Tetragonal Ta4PI from first principles

This crystal was modelled from Sb4PI (P4mm; itself made from Ta2Se by substitution) by replacing Sb by Ta.

How was it computed?
We optimised the atoms and lattice with plane-wave rev-vdW-DF2 in Quantum ESPRESSO, keeping the symmetry. For comparison we relaxed it with optB88-vdW (VASP).

Computing times, on virtual CPUs of a shared server
Method | k-points | One run
rev-vdW-DF2 (Quantum ESPRESSO) | 9×9×3 | 2.2 min on 4 CPUs
optB88-vdW (VASP) | 9×9×3 | not given
One run is the wall time to compute the 6-atom cell from scratch, at fixed geometry with those k-points, plus any analysis of its bands, orbitals and charges, which differs between methods.

The density of states is a broadened average over interpolated bands, and can be 20% or more from the value at the Fermi level itself. In a related crystal, the density of states at E_F still moved on a denser k-mesh. The formation energy's elemental references include the I2 molecule and orthorhombic P.

What does the calculation predict?
Property | rev-vdW-DF2 | optB88-vdW
Formation energy (eV/atom) | −0.223 | n/a
Volume per atom (Å³) | 19.69 | 20.30
Density of states at E_F (states/eV per atom) | 0.62 | 0.63

It has no band gap in rev-vdW-DF2, and the states at the Fermi level are mainly Ta d.

Where are the atoms?
The crystal is tetragonal (P4mm). Its primitive cell in fractional coordinates:
a, b, c = 3.383, 3.383, 10.323 Å; α, β, γ = 90°, 90°, 90°
P 0.5 0.5 0.3381
Ta 0.5 0.5 0.7855
Ta 0 0 0.2482
Ta 0 0 0.9328
Ta 0.5 0.5 0.0802
I 0 0 0.6153